Sr4PSbICl (P-1)

This crystal was built from Sr4PSbI2 (P2/m) by replacing 50% of the I by Cl in an ordered pattern, then rearranging the Sb and I atoms into a pattern of space group P-1.

How was it computed?
Structure relaxed by r2SCAN in the program VASP. Also run on that structure: the hybrid HSE06 (VASP).

Computing times, on virtual CPUs of a shared Intel Xeon server
Method | k-points | One run
r2SCAN (VASP) | 3×3×2 | not given
r2SCAN (GPAW) | 3×3×2 | 84 min on 8 CPUs
CAM-B3LYP (VASP) | 2×2×1 | not given
HSE06 (VASP) | 2×2×1 | not given
One run is the wall time to compute the 24-atom cell from scratch, at fixed geometry with those k-points, plus any analysis of its bands, orbitals and charges, which differs between methods.

Spin-orbit coupling is left out of the properties listed below, though the crystal holds I and Sb. The formation energy's elemental references include the I2 molecule and orthorhombic P.

Where are the atoms?
Triclinic, P-1 (No. 2), with a = 9.351 Å, b = 9.447 Å, c = 10.332 Å, α = 103.1°, β = 103.1°, γ = 90.3°
P 2i (0.177, 0.655, 0.1690), 1f (1/2, 0, 1/2)
Sr 2i (0.750, 0.234, 0.5107), 2i (0.396, 0.901, 0.1904), 2i (0.059, 0.588, 0.8493), 2i (0.039, 0.101, 0.8298), 2i (0.393, 0.422, 0.1637), 2i (0.256, 0.212, 0.4798)
Sb 2i (0.180, 0.161, 0.1539), 1b (0, 0, 1/2)
I 1h (1/2, 1/2, 1/2), 2i (0.331, 0.336, 0.8238)
Cl 2i (0.670, 0.240, 0.1903), 1g (0, 1/2, 1/2)

What is known of its stability?
At 0 K, the machine-learned potential SevenNet-l3i5+D3(BJ) finds it unstable, with imaginary vibration at the zone centre (down to 49i cm⁻¹).

What does the calculation predict?
Property | r2SCAN | HSE06
Band gap (eV) | 1.63 | 1.99
Formation energy (eV/atom) | −1.732 | n/a
Volume per atom (Å³) | 36.01 | n/a
Harmonic-mean electron mass (m_e) | 0.422 | n/a

In r2SCAN the gap is direct in this ordered cell; the valence edge is mainly Sb p; the conduction edge is mainly Sr d. CAM-B3LYP typically makes a semiconductor's gap 2.5 eV too wide. The hybrid CAM-B3LYP in the program VASP disagrees on the band gap, giving 4.99 eV.